Relaxed structures: MgCdHg2Te4

Films of MgCdHg2Te4 with (11-20) faces were cut to different thicknesses. Each has the bulk's composition, and bare surfaces. Indices refer to the conventional cell of the ordered crystal (R3m). The in-plane lattice was held at the bulk's, and all atoms relaxed.

MgCdHg2Te4 (R3m), relaxed in HSE06:
{"group": "R3m", "cell": {"a": 4.63, "c": 45.18}, "sites": [["Cd", "3a", 0, 0, 0.0006], ["Hg", "3a", 0, 0, 0.2499], ["Hg", "3a", 0, 0, 0.4995], ["Mg", "3a", 0, 0, 0.7496], ["Te", "3a", 0, 0, 0.0637], ["Te", "3a", 0, 0, 0.3129], ["Te", "3a", 0, 0, 0.5622], ["Te", "3a", 0, 0, 0.8116]]}

The (11-20) surface of MgCdHg2Te4 (R3m), 4.6 Å film, relaxed in HSE06:
16
Lattice="15.2953 0.0039 0 -1.4036 7.8959 0 0 0 15.2982" pbc="T T F"
Te 0.803 1.654 6.243
Te 7.75 5.728 6.235
Te 3.578 7.625 6.243
Te 11.881 3.638 6.305
Hg 3.391 1.774 7.279
Cd 14.492 3.678 7.298
Mg 10.292 5.641 7.316
Hg 6.151 7.785 7.288
Mg 10.994 1.693 7.982
Hg 6.852 3.837 8.011
Hg 2.689 5.722 8.019
Cd 13.79 7.626 8
Te 11.179 7.586 8.993
Te 8.452 1.78 9.064
Te 4.28 3.677 9.056
Te 0.102 5.601 9.055

The (11-20) surface of MgCdHg2Te4 (R3m), 4.6 Å film, relaxed in PBEsol:
16
Lattice="15.1623 0 0 -1.3934 7.8384 0 0 0 15.2982" pbc="T T F"
Te 7.683 5.715 6.222
Te 3.55 7.58 6.244
Te 0.787 1.637 6.251
Te 11.787 3.589 6.27
Hg 3.357 1.762 7.292
Cd 14.356 3.638 7.308
Hg 6.099 7.751 7.305
Mg 10.203 5.56 7.351
Mg 10.9 1.641 7.947
Hg 6.796 3.832 7.993
Hg 2.66 5.682 8.006
Cd 13.659 7.558 7.99
Te 0.09 5.556 9.047
Te 11.09 7.508 9.028
Te 8.38 1.796 9.076
Te 4.246 3.661 9.054

The (11-20) surface of MgCdHg2Te4 (R3m), 4.6 Å film, relaxed in r2SCAN:
16
Lattice="15.2987 0.0024 0 -1.4047 7.9018 0 0 0 15.2982" pbc="T T F"
Te 0.804 1.665 6.238
Te 7.751 5.728 6.22
Te 3.578 7.637 6.223
Te 11.887 3.639 6.312
Hg 3.396 1.776 7.294
Cd 14.496 3.678 7.314
Mg 10.289 5.636 7.321
Hg 6.147 7.786 7.295
Mg 10.991 1.685 7.978
Hg 6.85 3.835 8.003
Hg 2.693 5.727 8.004
Cd 13.794 7.629 7.985
Te 11.184 7.59 8.986
Te 8.454 1.777 9.078
Te 4.28 3.686 9.076
Te 0.102 5.616 9.06

The (11-20) surface of MgCdHg2Te4 (R3m), 6.9 Å film, relaxed in HSE06:
24
Lattice="15.2953 0.0039 0 -1.4036 7.8959 0 0 0 17.5965" pbc="T T F"
Te 0.682 1.484 6.312
Te 7.673 5.437 6.279
Te 3.457 7.424 6.294
Te 11.768 3.46 6.37
Mg 10.324 5.704 6.946
Hg 3.354 1.759 6.996
Cd 14.461 3.715 6.979
Hg 6.134 7.646 6.951
Cd 0.096 0.231 8.798
Te 8.436 1.656 8.798
Mg 11.206 2.179 8.798
Te 4.309 3.665 8.798
Hg 7.177 4.269 8.798
Te 0.096 5.62 8.798
Hg 2.952 6.215 8.798
Te 11.146 7.574 8.798
Hg 3.354 1.759 10.601
Cd 14.461 3.715 10.617
Hg 6.134 7.646 10.645
Mg 10.324 5.704 10.65
Te 11.768 3.46 11.227
Te 0.682 1.484 11.284
Te 7.673 5.437 11.317
Te 3.457 7.424 11.302

The (11-20) surface of MgCdHg2Te4 (R3m), 6.9 Å film, relaxed in PBEsol:
24
Lattice="15.1623 0 0 -1.3934 7.8384 0 0 0 17.5965" pbc="T T F"
Te 0.667 1.478 6.331
Te 7.584 5.379 6.276
Te 3.41 7.369 6.304
Te 11.674 3.41 6.356
Hg 3.32 1.747 7.047
Cd 14.328 3.677 7.042
Mg 10.228 5.642 6.971
Hg 6.067 7.578 6.991
Cd 0.102 0.255 8.798
Te 8.368 1.65 8.798
Mg 11.132 2.174 8.798
Te 4.294 3.663 8.798
Hg 7.145 4.253 8.798
Te 0.099 5.607 8.798
Hg 2.933 6.179 8.798
Te 11.068 7.521 8.798
Hg 3.32 1.747 10.549
Cd 14.328 3.677 10.554
Mg 10.228 5.642 10.625
Hg 6.067 7.578 10.605
Te 11.674 3.41 11.241
Te 0.667 1.478 11.266
Te 7.584 5.379 11.32
Te 3.41 7.369 11.293

The (11-20) surface of MgCdHg2Te4 (R3m), 6.9 Å film, relaxed in r2SCAN:
24
Lattice="15.2987 0.0024 0 -1.4047 7.9018 0 0 0 17.5965" pbc="T T F"
Te 0.671 1.482 6.312
Te 7.675 5.44 6.255
Te 3.45 7.429 6.276
Te 11.771 3.449 6.37
Mg 10.327 5.696 6.943
Hg 3.345 1.756 7.024
Cd 14.457 3.705 7.013
Hg 6.126 7.646 6.969
Cd 0.098 0.233 8.798
Te 8.432 1.67 8.798
Mg 11.207 2.163 8.798
Te 4.326 3.682 8.798
Hg 7.204 4.325 8.798
Te 0.106 5.632 8.798
Hg 2.982 6.251 8.798
Te 11.148 7.565 8.798
Hg 3.345 1.756 10.572
Cd 14.457 3.705 10.583
Hg 6.126 7.646 10.627
Mg 10.327 5.696 10.653
Te 11.771 3.449 11.226
Te 0.671 1.482 11.285
Te 7.675 5.44 11.341
Te 3.45 7.429 11.32

The (11-20) surface of MgCdHg2Te4 (R3m), 9.2 Å film, relaxed in HSE06:
32
Lattice="15.2953 0.0039 0 -1.4036 7.8959 0 0 0 19.8947" pbc="T T F"
Te 7.68 5.535 6.189
Te 3.521 7.501 6.212
Te 0.696 1.495 6.253
Te 11.765 3.486 6.313
Hg 3.328 1.708 7.115
Cd 14.425 3.644 7.088
Mg 10.268 5.629 7.135
Hg 6.152 7.675 7.117
Hg 6.995 4.013 8.404
Hg 2.867 5.952 8.416
Cd 0.057 0.123 8.616
Mg 11.167 2.11 8.631
Te 0.066 5.549 8.884
Te 11.129 7.542 8.914
Te 8.42 1.625 8.979
Te 4.247 3.557 8.957
Te 7.718 5.573 10.915
Te 3.546 7.505 10.938
Te 0.768 1.602 11.011
Te 11.831 3.594 10.981
Cd -0.645 4.071 11.279
Mg 10.465 6.058 11.264
Hg 7.697 0.065 11.491
Hg 3.569 2.004 11.479
Mg 10.969 1.681 12.76
Hg 6.854 3.727 12.778
Hg 2.626 5.656 12.779
Cd 13.723 7.592 12.807
Te -0.005 5.443 13.642
Te 11.063 7.434 13.581
Te 8.382 1.587 13.705
Te 4.223 3.553 13.683

The (11-20) surface of MgCdHg2Te4 (R3m), 9.2 Å film, relaxed in PBEsol:
32
Lattice="15.1623 0 0 -1.3934 7.8384 0 0 0 19.8947" pbc="T T F"
Te 7.597 5.477 6.205
Te 3.475 7.439 6.238
Te 0.673 1.488 6.286
Te 11.675 3.452 6.295
Hg 3.287 1.684 7.165
Cd 14.29 3.608 7.157
Mg 10.162 5.547 7.212
Hg 6.082 7.598 7.159
Hg 6.953 4 8.449
Hg 2.852 5.946 8.479
Cd 0.061 0.137 8.639
Mg 11.09 2.088 8.609
Te 0.065 5.528 8.904
Te 8.351 1.608 9
Te 4.215 3.542 8.973
Te 11.046 7.485 8.951
Te 11.743 3.566 10.944
Te 7.654 5.527 10.895
Te 3.518 7.461 10.922
Te 0.762 1.609 10.991
Cd -0.635 4.056 11.256
Mg 10.393 6.007 11.286
Hg 7.65 0.081 11.446
Hg 3.548 2.026 11.416
Mg 10.859 1.628 12.682
Hg 6.779 3.678 12.736
Hg 2.59 5.603 12.73
Cd 13.593 7.527 12.738
Te -0.024 5.407 13.609
Te 10.978 7.371 13.6
Te 8.293 1.558 13.689
Te 4.171 3.52 13.656

The (11-20) surface of MgCdHg2Te4 (R3m), 9.2 Å film, relaxed in r2SCAN:
32
Lattice="15.2987 0.0024 0 -1.4047 7.9018 0 0 0 19.8947" pbc="T T F"
Te 7.685 5.579 6.147
Te 3.539 7.559 6.176
Te 0.693 1.5 6.262
Te 11.76 3.485 6.316
Cd 14.41 3.631 7.126
Mg 10.263 5.63 7.142
Hg 3.314 1.711 7.181
Hg 6.161 7.697 7.169
Hg 2.885 5.863 8.247
Hg 6.966 3.978 8.288
Cd 0.068 0.123 8.624
Mg 11.16 2.109 8.634
Te 0.086 5.559 8.88
Te 11.137 7.55 8.914
Te 8.414 1.65 9.03
Te 4.259 3.559 9.015
Te 7.711 5.601 10.864
Te 3.557 7.51 10.88
Te 0.789 1.608 11.015
Te 11.839 3.599 10.981
Cd -0.635 4.074 11.27
Mg 10.458 6.06 11.261
Hg 7.669 0.028 11.606
Hg 3.587 1.912 11.648
Hg 6.864 3.746 12.725
Hg 2.612 5.662 12.713
Mg 10.966 1.679 12.753
Cd 13.708 7.582 12.768
Te -0.01 5.451 13.633
Te 11.057 7.436 13.579
Te 8.388 1.628 13.747
Te 4.242 3.608 13.719

The (11-20) surface of MgCdHg2Te4 (R3m), 11.5 Å film, relaxed in HSE06:
40
Lattice="15.2953 0.0039 0 -1.4036 7.8959 0 0 0 22.1929" pbc="T T F"
Te 7.652 5.421 6.234
Te 3.455 7.403 6.247
Te 0.664 1.444 6.271
Te 11.742 3.418 6.357
Hg 3.316 1.679 7.031
Cd 14.419 3.625 7.035
Hg 6.11 7.594 7.002
Mg 10.263 5.605 7.059
Hg 7.066 4.107 8.639
Hg 2.87 6.075 8.645
Cd 0.049 0.131 8.691
Mg 11.181 2.093 8.729
Te 8.419 1.595 8.814
Te 4.253 3.585 8.811
Te 0.051 5.55 8.803
Te 11.123 7.519 8.823
Hg 7.688 0.057 11.096
Te 0.716 1.555 11.096
Hg 3.533 2.058 11.096
Te 11.8 3.532 11.096
Cd -0.673 4.046 11.096
Te 7.713 5.488 11.096
Mg 10.477 6.025 11.096
Te 3.493 7.458 11.096
Te 8.419 1.595 13.378
Te 4.253 3.585 13.382
Te 0.051 5.55 13.39
Te 11.123 7.519 13.37
Cd 0.049 0.131 13.502
Mg 11.181 2.093 13.464
Hg 2.87 6.075 13.548
Hg 7.066 4.107 13.554
Mg 10.263 5.605 15.134
Hg 3.316 1.679 15.162
Cd 14.419 3.625 15.158
Hg 6.11 7.594 15.191
Te 11.742 3.418 15.835
Te 0.664 1.444 15.922
Te 3.455 7.403 15.946
Te 7.652 5.421 15.959

The (11-20) surface of MgCdHg2Te4 (R3m), 11.5 Å film, relaxed in PBEsol:
40
Lattice="15.1623 0 0 -1.3934 7.8384 0 0 0 22.1929" pbc="T T F"
Te 7.56 5.365 6.246
Te 0.648 1.439 6.315
Te 3.407 7.349 6.276
Te 11.646 3.372 6.353
Hg 3.281 1.666 7.099
Cd 14.281 3.586 7.115
Mg 10.157 5.531 7.115
Hg 6.042 7.524 7.054
Cd 0.061 0.144 8.718
Mg 11.099 2.083 8.734
Hg 7.019 4.08 8.657
Hg 2.848 6.034 8.667
Te 8.346 1.583 8.838
Te 4.227 3.573 8.843
Te 0.05 5.524 8.834
Te 11.045 7.468 8.834
Hg 7.619 0.049 11.096
Te 0.705 1.553 11.096
Hg 3.499 2.04 11.096
Te 11.706 3.505 11.096
Cd -0.666 4.022 11.096
Te 7.645 5.444 11.096
Mg 10.4 5.991 11.096
Te 3.457 7.404 11.096
Te 4.227 3.573 13.35
Te 8.346 1.583 13.355
Te 0.05 5.524 13.359
Te 11.045 7.468 13.359
Cd 0.061 0.144 13.475
Mg 11.099 2.083 13.459
Hg 7.019 4.08 13.536
Hg 2.848 6.034 13.525
Hg 3.281 1.666 15.094
Cd 14.281 3.586 15.078
Mg 10.157 5.531 15.078
Hg 6.042 7.524 15.139
Te 11.646 3.372 15.84
Te 0.648 1.439 15.878
Te 7.56 5.365 15.947
Te 3.407 7.349 15.917

The (11-20) surface of MgCdHg2Te4 (R3m), 11.5 Å film, relaxed in r2SCAN:
40
Lattice="15.2987 0.0024 0 -1.4047 7.9018 0 0 0 22.1929" pbc="T T F"
Te 7.654 5.426 6.207
Te 3.45 7.411 6.225
Te 0.653 1.443 6.27
Te 11.743 3.413 6.358
Hg 6.102 7.59 7.019
Hg 3.306 1.671 7.058
Cd 14.413 3.612 7.068
Mg 10.262 5.6 7.058
Hg 7.082 4.127 8.625
Hg 2.882 6.091 8.631
Cd 0.05 0.137 8.694
Mg 11.187 2.087 8.731
Te 8.422 1.6 8.817
Te 4.263 3.596 8.813
Te 0.051 5.561 8.805
Te 11.125 7.518 8.819
Hg 7.684 0.05 11.096
Te 0.71 1.561 11.096
Hg 3.534 2.061 11.096
Te 11.804 3.53 11.096
Cd -0.673 4.057 11.096
Te 7.724 5.493 11.096
Mg 10.491 6.029 11.096
Te 3.488 7.462 11.096
Te 8.422 1.6 13.376
Te 4.263 3.596 13.38
Te 0.051 5.561 13.388
Te 11.125 7.518 13.374
Cd 0.05 0.137 13.499
Mg 11.187 2.087 13.462
Hg 7.082 4.127 13.568
Hg 2.882 6.091 13.562
Hg 3.306 1.671 15.134
Cd 14.413 3.612 15.125
Mg 10.262 5.6 15.135
Hg 6.102 7.59 15.174
Te 11.743 3.413 15.835
Te 0.653 1.443 15.923
Te 7.654 5.426 15.986
Te 3.45 7.411 15.968
